Relaxed structures: SnGe2Si5

In SnGe2Si5, one Sn atom in 4 was replaced by Ga, In or Sb. All runs used one cell of 32 atoms, in which the atoms and the lattice relaxed.

SnGe2Si5 (R3m), relaxed in PBE (GPAW):
{"group": "R3m", "cell": {"a": 4.023, "c": 39.474}, "sites": [["Ge", "3a", 0, 0, 0.3777], ["Ge", "3a", 0, 0, 0.6895], ["Si", "3a", 0, 0, 0.1245], ["Si", "3a", 0, 0, 0.1847], ["Si", "3a", 0, 0, 0.4393], ["Si", "3a", 0, 0, 0.6283], ["Si", "3a", 0, 0, 0.8699], ["Sn", "3a", 0, 0, 0.9363]]}

Ga substituting for Sn in SnGe2Si5 (R3m), 1 in 4, relaxed in PBE (GPAW) (doubtful):
{"group": "R3m", "cell": {"a": 7.98, "c": 39.514}, "sites": [["Ga", "3a", 0, 0, 0.9344], ["Ge", "3a", 0, 0, 0.3773], ["Ge", "3a", 0, 0, 0.6894], ["Ge", "9b", 0.001, 0.5005, 0.6885], ["Ge", "9b", 0.1671, 0.3343, 0.7114], ["Si", "3a", 0, 0, 0.1248], ["Si", "3a", 0, 0, 0.1849], ["Si", "3a", 0, 0, 0.439], ["Si", "3a", 0, 0, 0.6286], ["Si", "3a", 0, 0, 0.8721], ["Si", "9b", 0.0002, 0.5001, 0.4394], ["Si", "9b", 0.0002, 0.5001, 0.1249], ["Si", "9b", 0.0189, 0.5095, 0.6277], ["Si", "9b", 0.1671, 0.3341, 0.2033], ["Si", "9b", 0.168, 0.336, 0.5184], ["Sn", "9b", 0.0048, 0.5024, 0.9362]]}

In substituting for Sn in SnGe2Si5 (R3m), 1 in 4, spin-polarized, relaxed in PBE (GPAW):
{"group": "R3m", "cell": {"a": 8.007, "c": 39.752}, "sites": [["Ge", "3a", 0, 0, 0.1218], ["Ge", "3a", 0, 0, 0.8106], ["Ge", "9b", 0.0001, 0.5001, 0.1219], ["Ge", "9b", 0.001, 0.5005, 0.8105], ["In", "3a", 0, 0, 0.5664], ["Si", "3a", 0, 0, 0.0609], ["Si", "3a", 0, 0, 0.3154], ["Si", "3a", 0, 0, 0.3753], ["Si", "3a", 0, 0, 0.631], ["Si", "3a", 0, 0, 0.8715], ["Si", "9b", 0.0003, 0.5002, 0.6301], ["Si", "9b", 0.0006, 0.5003, 0.3157], ["Si", "9b", 0.1668, 0.3336, 0.394], ["Si", "9b", 0.1673, 0.3346, 0.7088], ["Si", "9b", 0.1696, 0.3391, 0.2042], ["Sn", "9b", 0.1682, 0.3364, 0.8972]]}

Sb substituting for Sn in SnGe2Si5 (R3m), 1 in 4, relaxed in PBE (GPAW):
{"group": "R3m", "cell": {"a": 8.067, "c": 39.204}, "sites": [["Ge", "3a", 0, 0, 0.3777], ["Ge", "3a", 0, 0, 0.6903], ["Ge", "9b", 0.0009, 0.5004, 0.3783], ["Ge", "9b", 0.002, 0.501, 0.6903], ["Sb", "3a", 0, 0, 0.9361], ["Si", "3a", 0, 0, 0.1241], ["Si", "3a", 0, 0, 0.1845], ["Si", "3a", 0, 0, 0.4402], ["Si", "3a", 0, 0, 0.6288], ["Si", "3a", 0, 0, 0.8678], ["Si", "9b", 0.0007, 0.5004, 0.8686], ["Si", "9b", 0.0017, 0.5009, 0.1847], ["Si", "9b", 0.1668, 0.3335, 0.7736], ["Si", "9b", 0.1672, 0.3344, 0.4576], ["Si", "9b", 0.1694, 0.3389, 0.9619], ["Sn", "9b", 0.1687, 0.3375, 0.2685]]}
